Relaxed structures: Ga5Al2P4Sb3

Biaxial strain was applied to Ga5Al2P4Sb3 in the (10-10) plane. Positive strain is tensile. Indices refer to the conventional cell of the ordered crystal (R3m). The atoms and the rest of the lattice relaxed, so that the only stress is the imposed one.

Ga5Al2P4Sb3 (R3m), relaxed in PBEsol (VASP):
{"group": "R3m", "cell": {"a": 4.058, "c": 69.998}, "sites": [["Al", "3a", 0, 0, 0.1418], ["Al", "3a", 0, 0, 0.2911], ["Ga", "3a", 0, 0, 0.0015], ["Ga", "3a", 0, 0, 0.4221], ["Ga", "3a", 0, 0, 0.5714], ["Ga", "3a", 0, 0, 0.7118], ["Ga", "3a", 0, 0, 0.8614], ["P", "3a", 0, 0, 0.0352], ["P", "3a", 0, 0, 0.3248], ["P", "3a", 0, 0, 0.7456], ["P", "3a", 0, 0, 0.8948], ["Sb", "3a", 0, 0, 0.1797], ["Sb", "3a", 0, 0, 0.4599], ["Sb", "3a", 0, 0, 0.609]]}

Ga5Al2P4Sb3 (R3m), -2.4% biaxial strain in the (10-10) plane, relaxed in r2SCAN (VASP):
{"group": "Cm", "cell": {"a": 7.163, "b": 3.973, "c": 22.917, "beta": 95.33}, "sites": [["Al", "2a", 0.1462, 0, 0.4249], ["Al", "2a", 0.2929, 0, 0.8726], ["Ga", "2a", 0.0729, 0.5, 0.714], ["Ga", "2a", 0.2115, 0.5, 0.1352], ["Ga", "2a", 0.3646, 0.5, 0.583], ["Ga", "2a", 0.4221, 0, 0.2663], ["Ga", "2a", 0.4994, 0.5, 0.004], ["P", "2a", 0.0334, 0, 0.1062], ["P", "2a", 0.2442, 0.5, 0.2375], ["P", "2a", 0.3214, 0, 0.9745], ["P", "2a", 0.3945, 0.5, 0.6844], ["Sb", "2a", 0.1074, 0.5, 0.8278], ["Sb", "2a", 0.1789, 0, 0.5391], ["Sb", "2a", 0.4605, 0, 0.3804]]}

Ga5Al2P4Sb3 (R3m), -2.4% biaxial strain in the (10-10) plane, relaxed in PBEsol (VASP):
{"group": "Cm", "cell": {"a": 7.154, "b": 3.961, "c": 22.869, "beta": 95.31}, "sites": [["Al", "2a", 0.1465, 0, 0.4251], ["Al", "2a", 0.2942, 0, 0.8731], ["Ga", "2a", 0.001, 0, 0.0042], ["Ga", "2a", 0.0707, 0.5, 0.7132], ["Ga", "2a", 0.2127, 0.5, 0.1349], ["Ga", "2a", 0.3625, 0.5, 0.5834], ["Ga", "2a", 0.4239, 0, 0.2657], ["P", "2a", 0.0343, 0, 0.1064], ["P", "2a", 0.2457, 0.5, 0.2374], ["P", "2a", 0.3225, 0, 0.9752], ["P", "2a", 0.3924, 0.5, 0.6849], ["Sb", "2a", 0.1071, 0.5, 0.8272], ["Sb", "2a", 0.1765, 0, 0.5394], ["Sb", "2a", 0.4602, 0, 0.3798]]}

Ga5Al2P4Sb3 (R3m), -1.2% biaxial strain in the (10-10) plane, relaxed in r2SCAN (VASP):
{"group": "Cm", "cell": {"a": 7.107, "b": 4.022, "c": 23.208, "beta": 95.54}, "sites": [["Al", "2a", 0.1442, 0, 0.4252], ["Al", "2a", 0.2919, 0, 0.8727], ["Ga", "2a", 0.0001, 0, 0.0041], ["Ga", "2a", 0.0729, 0.5, 0.7144], ["Ga", "2a", 0.2111, 0.5, 0.1353], ["Ga", "2a", 0.3636, 0.5, 0.5833], ["Ga", "2a", 0.4218, 0, 0.2666], ["P", "2a", 0.0338, 0, 0.1058], ["P", "2a", 0.2445, 0.5, 0.2372], ["P", "2a", 0.3227, 0, 0.9741], ["P", "2a", 0.3952, 0.5, 0.6842], ["Sb", "2a", 0.1082, 0.5, 0.8277], ["Sb", "2a", 0.1795, 0, 0.5391], ["Sb", "2a", 0.4604, 0, 0.3803]]}

Ga5Al2P4Sb3 (R3m), -1.2% biaxial strain in the (10-10) plane, relaxed in PBEsol (VASP):
{"group": "Cm", "cell": {"a": 7.091, "b": 4.009, "c": 23.16, "beta": 95.52}, "sites": [["Al", "2a", 0.1442, 0, 0.4253], ["Al", "2a", 0.2928, 0, 0.8732], ["Ga", "2a", 0.0013, 0, 0.0043], ["Ga", "2a", 0.071, 0.5, 0.7136], ["Ga", "2a", 0.2122, 0.5, 0.1352], ["Ga", "2a", 0.362, 0.5, 0.5838], ["Ga", "2a", 0.4229, 0, 0.266], ["P", "2a", 0.0348, 0, 0.106], ["P", "2a", 0.2456, 0.5, 0.2371], ["P", "2a", 0.3237, 0, 0.9748], ["P", "2a", 0.3936, 0.5, 0.6846], ["Sb", "2a", 0.108, 0.5, 0.8271], ["Sb", "2a", 0.178, 0, 0.5393], ["Sb", "2a", 0.4599, 0, 0.3797]]}

Ga5Al2P4Sb3 (R3m), +1.2% biaxial strain in the (10-10) plane, relaxed in r2SCAN (VASP):
{"group": "Cm", "cell": {"a": 6.998, "b": 4.119, "c": 23.788, "beta": 95.93}, "sites": [["Al", "2a", 0.2103, 0.5, 0.1271], ["Al", "2a", 0.3597, 0.5, 0.5744], ["Ga", "2a", 0.0774, 0.5, 0.7329], ["Ga", "2a", 0.1397, 0, 0.4163], ["Ga", "2a", 0.2887, 0, 0.8641], ["Ga", "2a", 0.4292, 0, 0.2853], ["Ga", "2a", 0.4986, 0.5, 0.9955], ["P", "2a", 0.1053, 0, 0.3164], ["P", "2a", 0.1749, 0.5, 0.0267], ["P", "2a", 0.2536, 0, 0.7633], ["P", "2a", 0.4648, 0.5, 0.8948], ["Sb", "2a", 0.0393, 0.5, 0.6197], ["Sb", "2a", 0.3186, 0.5, 0.4609], ["Sb", "2a", 0.39, 0, 0.1726]]}

Ga5Al2P4Sb3 (R3m), +1.2% biaxial strain in the (10-10) plane, relaxed in PBEsol (VASP):
{"group": "Cm", "cell": {"a": 6.969, "b": 4.107, "c": 23.739, "beta": 95.94}, "sites": [["Al", "2a", 0.1399, 0, 0.4257], ["Al", "2a", 0.2901, 0, 0.8734], ["Ga", "2a", 0.0016, 0, 0.0048], ["Ga", "2a", 0.0714, 0.5, 0.7141], ["Ga", "2a", 0.2113, 0.5, 0.1357], ["Ga", "2a", 0.36, 0.5, 0.584], ["Ga", "2a", 0.4213, 0, 0.2667], ["P", "2a", 0.0356, 0, 0.1054], ["P", "2a", 0.2456, 0.5, 0.2367], ["P", "2a", 0.3257, 0, 0.974], ["P", "2a", 0.3956, 0.5, 0.6839], ["Sb", "2a", 0.1108, 0.5, 0.8269], ["Sb", "2a", 0.181, 0, 0.5391], ["Sb", "2a", 0.4602, 0, 0.3797]]}

Ga5Al2P4Sb3 (R3m), +2.4% biaxial strain in the (10-10) plane, relaxed in r2SCAN (VASP):
{"group": "Cm", "cell": {"a": 6.954, "b": 4.168, "c": 24.076, "beta": 96.08}, "sites": [["Al", "2a", 0.1391, 0, 0.4258], ["Al", "2a", 0.2891, 0, 0.8729], ["Ga", "2a", 0.0016, 0, 0.0046], ["Ga", "2a", 0.0711, 0.5, 0.7147], ["Ga", "2a", 0.2118, 0.5, 0.1362], ["Ga", "2a", 0.3583, 0.5, 0.5837], ["Ga", "2a", 0.422, 0, 0.2674], ["P", "2a", 0.036, 0, 0.105], ["P", "2a", 0.2465, 0.5, 0.2367], ["P", "2a", 0.3257, 0, 0.973], ["P", "2a", 0.3953, 0.5, 0.6833], ["Sb", "2a", 0.1112, 0.5, 0.8273], ["Sb", "2a", 0.181, 0, 0.539], ["Sb", "2a", 0.4612, 0, 0.3805]]}

Ga5Al2P4Sb3 (R3m), +2.4% biaxial strain in the (10-10) plane, relaxed in PBEsol (VASP):
{"group": "Cm", "cell": {"a": 6.918, "b": 4.155, "c": 24.029, "beta": 96.15}, "sites": [["Al", "2a", 0.2112, 0.5, 0.1265], ["Al", "2a", 0.3614, 0.5, 0.5741], ["Ga", "2a", 0.0788, 0.5, 0.7331], ["Ga", "2a", 0.1415, 0, 0.416], ["Ga", "2a", 0.2887, 0, 0.864], ["Ga", "2a", 0.4288, 0, 0.2858], ["Ga", "2a", 0.4984, 0.5, 0.995], ["P", "2a", 0.1039, 0, 0.3165], ["P", "2a", 0.1738, 0.5, 0.0263], ["P", "2a", 0.2538, 0, 0.7635], ["P", "2a", 0.4638, 0.5, 0.8948], ["Sb", "2a", 0.0391, 0.5, 0.6202], ["Sb", "2a", 0.3185, 0.5, 0.461], ["Sb", "2a", 0.3883, 0, 0.1732]]}

Ga5Al2P4Sb3 (R3m), +2.4% biaxial strain in the (10-10) plane, other dimensions held, relaxed in r2SCAN (VASP):
{"group": "Cm", "cell": {"a": 7.051, "b": 4.168, "c": 24.057, "beta": 95.61}, "sites": [["Al", "2a", 0.2102, 0.5, 0.1273], ["Al", "2a", 0.3605, 0.5, 0.5744], ["Ga", "2a", 0.0779, 0.5, 0.7325], ["Ga", "2a", 0.1407, 0, 0.4166], ["Ga", "2a", 0.2883, 0, 0.8638], ["Ga", "2a", 0.4288, 0, 0.2854], ["Ga", "2a", 0.4988, 0.5, 0.9956], ["P", "2a", 0.1051, 0, 0.3167], ["P", "2a", 0.1751, 0.5, 0.0271], ["P", "2a", 0.254, 0, 0.7632], ["P", "2a", 0.4646, 0.5, 0.8951], ["Sb", "2a", 0.039, 0.5, 0.6192], ["Sb", "2a", 0.3184, 0.5, 0.4608], ["Sb", "2a", 0.3886, 0, 0.1724]]}

Ga5Al2P4Sb3 (R3m), +2.4% biaxial strain in the (10-10) plane, other dimensions held, relaxed in PBEsol (VASP):
{"group": "Cm", "cell": {"a": 7.029, "b": 4.155, "c": 24.007, "beta": 95.6}, "sites": [["Al", "2a", 0.2103, 0.5, 0.1267], ["Al", "2a", 0.361, 0.5, 0.5743], ["Ga", "2a", 0.079, 0.5, 0.7331], ["Ga", "2a", 0.1402, 0, 0.4162], ["Ga", "2a", 0.2885, 0, 0.8641], ["Ga", "2a", 0.4289, 0, 0.2859], ["Ga", "2a", 0.4982, 0.5, 0.9952], ["P", "2a", 0.1047, 0, 0.3164], ["P", "2a", 0.1741, 0.5, 0.0264], ["P", "2a", 0.2547, 0, 0.7634], ["P", "2a", 0.4643, 0.5, 0.8948], ["Sb", "2a", 0.0395, 0.5, 0.6199], ["Sb", "2a", 0.3181, 0.5, 0.4608], ["Sb", "2a", 0.3883, 0, 0.1729]]}
